Trigonal Ta5C2Ge2Sn from first principles

This crystal was built from Si5C2Ge2Sn (R3m; itself made from SiC by substitution) by replacing Si by Ta.

The geometry is from r2SCAN (500 eV cutoff) under symmetry constraints. Values from the hybrid HSE06, PBEsol and the machine-learned potential PET-MAD-S 1.6 follow a separate relaxation.

Computing times, on virtual CPUs of a shared AMD EPYC server
Method | k-points | One run
r2SCAN | 9×9×9 | 3.1 min on 1 CPU
PBEsol | 9×9×9 | 86 s on 1 CPU
r2SCAN+SOC | 9×9×9 | 3.5 min on 2 CPUs
HSE06 | 9×9×9 | 59 s on 16 CPUs
PET-MAD-S 1.6 | n/a | under 1 s on 1 CPU
One run is the wall time to compute the 10-atom cell from scratch, at fixed geometry with those k-points, plus any analysis of its bands, orbitals and charges, which differs between methods.

The cell's proportions changed by 52% as it relaxed. A machine-learned potential finds that this structure, once disturbed, distorts and gains at least 189 meV per atom. The formation energy's elemental references include diamond-cubic C. HSE06 tends to make a metal's bands too wide and its moments too large, so a GGA is often nearer to measurement. The density of states is a broadened average over interpolated bands, and can be 20% or more from the value at the Fermi level itself.

Trigonal, R3m (No. 160, hexagonal axes), with a = 3.176 Å, c = 61.465 Å
C 3a (0, 0, 0.1278), 3a (0, 0, 0.0034)
Ta 3a (0, 0, 0.0948), 3a (0, 0, 0.3503), 3a (0, 0, 0.5524), 3a (0, 0, 0.8077), 3a (0, 0, 0.9707)
Ge 3a (0, 0, 0.3935), 3a (0, 0, 0.8513)
Sn 3a (0, 0, 0.5981)

Formation energy (eV/atom): r2SCAN gives 0.248, HSE06 gives 0.243, PBEsol gives 0.261, PET-MAD-S 1.6 gives 0.217
Volume per atom (Å³): r2SCAN gives 17.90, HSE06 gives 17.83, PBEsol gives 17.41, PET-MAD-S 1.6 gives 17.59
Density of states at E_F (states/eV per atom): r2SCAN gives 0.63, HSE06 gives 0.49, PBEsol gives 0.68
Highest phonon at Γ (cm⁻¹): r2SCAN gives 680, PBEsol gives 719, PET-MAD-S 1.6 gives 698

It has no band gap in r2SCAN, and the states at the Fermi level are mainly Ta d. It has none in HSE06 either.

At 0 K, r2SCAN finds it unstable, with imaginary vibration at the zone centre (down to 46i cm⁻¹). In r2SCAN it is unstable against its elements.